Relaxed structures: CoPt2Cu2

Films of CoPt2Cu2 with (11-20) faces were cut to different thicknesses. Each has the bulk's composition, and bare surfaces. The in-plane lattice was held at the bulk's, and all atoms relaxed.

CoPt2Cu2 (R3m), spin-polarized, relaxed in r2SCAN:
{"group": "R3m", "cell": {"a": 2.683, "c": 31.898}, "sites": [["Co", "3a", 0, 0, 0.2017], ["Cu", "3a", 0, 0, 0.4], ["Cu", "3a", 0, 0, 0.5975], ["Pt", "3a", 0, 0, 0.8015], ["Pt", "3a", 0, 0, 0.9992]]}

The (11-20) surface of CoPt2Cu2 (R3m), 4.0 Å film, spin-polarized, relaxed in PBEsol:
15
Lattice="10.6322 0 0 -0.6678 4.5666 0 0 0 15.6646" pbc="T T F"
Pt -0.331 2.312 6.533
Pt 5.848 3.151 6.503
Cu 8.437 0.447 6.58
Cu 1.611 4.11 6.639
Co 4.016 1.385 6.755
Pt 0.009 0.026 7.832
Pt 6.252 0.88 7.832
Cu 1.863 1.842 7.832
Cu 8.084 2.76 7.832
Co 3.747 3.649 7.832
Co 4.016 1.385 8.91
Cu 1.611 4.11 9.026
Cu 8.437 0.447 9.085
Pt -0.331 2.312 9.131
Pt 5.848 3.151 9.161

The (11-20) surface of CoPt2Cu2 (R3m), 4.0 Å film, spin-polarized, relaxed in r2SCAN:
15
Lattice="10.7447 0.0059 0 -0.6723 4.5976 0 0 0 15.6646" pbc="T T F"
Pt -0.321 2.321 6.536
Pt 5.944 3.181 6.537
Cu 8.53 0.471 6.584
Cu 1.6 4.151 6.638
Co 4.048 1.383 6.744
Pt -0.003 0.019 7.832
Pt 6.315 0.892 7.832
Cu 1.887 1.852 7.832
Cu 8.2 2.772 7.832
Co 3.761 3.672 7.832
Co 4.048 1.383 8.92
Cu 1.6 4.151 9.027
Cu 8.53 0.471 9.081
Pt -0.321 2.321 9.128
Pt 5.944 3.181 9.128

The (11-20) surface of CoPt2Cu2 (R3m), 5.3 Å film, spin-polarized, relaxed in PBEsol:
20
Lattice="10.6322 0 0 -0.6678 4.5666 0 0 0 16.9969" pbc="T T F"
Pt -0.314 2.325 6.501
Pt 5.828 3.115 6.505
Cu 8.454 0.439 6.586
Cu 1.578 4.152 6.722
Co 4.026 1.364 6.907
Cu 8.102 2.737 7.735
Pt 10.617 0.04 7.794
Pt 6.281 0.844 7.758
Cu 1.873 1.891 7.795
Co 3.712 3.642 7.809
Co 4.045 1.359 9.188
Pt 10.284 2.323 9.203
Pt 5.947 3.127 9.239
Cu 1.539 4.175 9.202
Cu 8.436 0.454 9.262
Co 3.692 3.647 10.09
Cu 1.912 1.869 10.275
Cu 8.12 2.723 10.411
Pt 0.02 0.041 10.496
Pt 6.161 0.832 10.492

The (11-20) surface of CoPt2Cu2 (R3m), 5.3 Å film, spin-polarized, relaxed in r2SCAN:
20
Lattice="10.7447 0.0059 0 -0.6723 4.5976 0 0 0 16.9969" pbc="T T F"
Pt -0.311 2.337 6.49
Pt 5.884 3.143 6.49
Cu 8.549 0.466 6.586
Cu 1.579 4.175 6.726
Co 4.073 1.366 6.867
Cu 8.191 2.772 7.712
Pt 10.719 0.039 7.788
Pt 6.361 0.866 7.757
Cu 1.895 1.891 7.788
Co 3.759 3.663 7.792
Co 4.095 1.364 9.205
Pt 10.383 2.338 9.209
Pt 6.024 3.165 9.24
Cu 1.559 4.19 9.208
Cu 8.527 0.474 9.285
Co 3.737 3.665 10.13
Cu 1.915 1.876 10.27
Cu 8.213 2.764 10.411
Pt 0.025 0.038 10.506
Pt 6.22 0.845 10.507

The (11-20) surface of CoPt2Cu2 (R3m), 6.7 Å film, spin-polarized, relaxed in PBEsol:
25
Lattice="10.6322 0 0 -0.6678 4.5666 0 0 0 18.3292" pbc="T T F"
Pt 5.791 3.143 6.52
Cu 8.44 0.455 6.591
Pt -0.294 2.308 6.556
Cu 1.619 4.112 6.716
Co 4.007 1.369 6.878
Pt 6.251 0.871 7.747
Cu 8.089 2.751 7.725
Pt 0.011 0.024 7.755
Cu 1.89 1.859 7.864
Co 3.706 3.651 7.922
Cu 8.452 0.44 9.165
Co 4.025 1.356 9.165
Pt 10.272 2.311 9.165
Pt 5.922 3.157 9.165
Cu 1.582 4.166 9.165
Co 3.706 3.651 10.408
Cu 1.89 1.859 10.465
Pt 0.011 0.024 10.574
Pt 6.251 0.871 10.582
Cu 8.089 2.751 10.604
Co 4.007 1.369 11.451
Cu 1.619 4.112 11.613
Cu 8.44 0.455 11.738
Pt -0.294 2.308 11.773
Pt 5.791 3.143 11.809

The (11-20) surface of CoPt2Cu2 (R3m), 6.7 Å film, spin-polarized, relaxed in r2SCAN:
25
Lattice="10.7447 0.0059 0 -0.6723 4.5976 0 0 0 18.3292" pbc="T T F"
Pt 5.857 3.164 6.508
Cu 8.534 0.474 6.58
Pt -0.296 2.328 6.555
Cu 1.613 4.135 6.719
Co 4.041 1.352 6.846
Pt -0.004 0.029 7.747
Pt 6.333 0.887 7.738
Cu 8.179 2.786 7.698
Cu 1.911 1.867 7.862
Co 3.761 3.668 7.896
Cu 8.545 0.463 9.165
Co 4.075 1.371 9.165
Pt 10.371 2.338 9.165
Pt 6.016 3.19 9.165
Cu 1.594 4.196 9.165
Co 3.761 3.668 10.433
Cu 1.911 1.867 10.467
Pt -0.004 0.029 10.582
Pt 6.333 0.887 10.591
Cu 8.179 2.786 10.631
Co 4.041 1.352 11.483
Cu 1.613 4.135 11.61
Cu 8.534 0.474 11.749
Pt -0.296 2.328 11.774
Pt 5.857 3.164 11.821

The (11-20) surface of CoPt2Cu2 (R3m), 8.0 Å film, spin-polarized, relaxed in PBEsol:
30
Lattice="10.6322 0 0 -0.6678 4.5666 0 0 0 19.6614" pbc="T T F"
Pt -0.294 2.312 6.508
Pt 5.782 3.127 6.495
Cu 8.444 0.448 6.581
Cu 1.608 4.122 6.742
Co 3.999 1.369 6.942
Cu 8.092 2.746 7.713
Pt 0.009 0.03 7.784
Pt 6.251 0.856 7.755
Cu 1.884 1.871 7.882
Co 3.709 3.652 7.918
Pt 10.288 2.32 9.138
Cu 8.446 0.444 9.171
Co 4.031 1.353 9.247
Pt 5.916 3.143 9.155
Cu 1.584 4.174 9.211
Co 3.697 3.636 10.415
Pt 10.622 0.036 10.523
Pt 6.25 0.86 10.506
Cu 1.918 1.89 10.45
Cu 8.112 2.728 10.491
Co 4.043 1.369 11.744
Cu 1.551 4.154 11.779
Cu 8.426 0.463 11.949
Pt -0.325 2.314 11.878
Pt 5.918 3.139 11.907
Co 3.665 3.652 12.719
Cu 1.942 1.839 12.92
Cu 8.11 2.731 13.08
Pt 0.04 0.029 13.153
Pt 6.116 0.844 13.166

The (11-20) surface of CoPt2Cu2 (R3m), 8.0 Å film, spin-polarized, relaxed in r2SCAN:
30
Lattice="10.7447 0.0059 0 -0.6723 4.5976 0 0 0 19.6614" pbc="T T F"
Pt -0.292 2.332 6.491
Pt 5.858 3.153 6.481
Cu 8.541 0.475 6.566
Cu 1.607 4.155 6.745
Co 4.045 1.364 6.905
Pt 6.331 0.871 7.74
Cu 8.183 2.78 7.686
Pt -0.002 0.033 7.775
Cu 1.904 1.881 7.873
Co 3.761 3.673 7.911
Pt 10.383 2.341 9.127
Pt 5.992 3.167 9.15
Cu 8.538 0.456 9.167
Co 4.072 1.347 9.231
Cu 1.585 4.197 9.216
Cu 1.921 1.898 10.445
Co 3.736 3.646 10.431
Pt 10.72 0.042 10.534
Pt 6.329 0.868 10.512
Cu 8.202 2.755 10.494
Co 4.097 1.374 11.75
Cu 1.568 4.179 11.788
Pt -0.338 2.331 11.886
Pt 5.995 3.17 11.921
Cu 8.519 0.481 11.976
Co 3.709 3.663 12.756
Cu 1.943 1.856 12.916
Cu 8.205 2.774 13.096
Pt 0.044 0.033 13.171
Pt 6.194 0.854 13.18
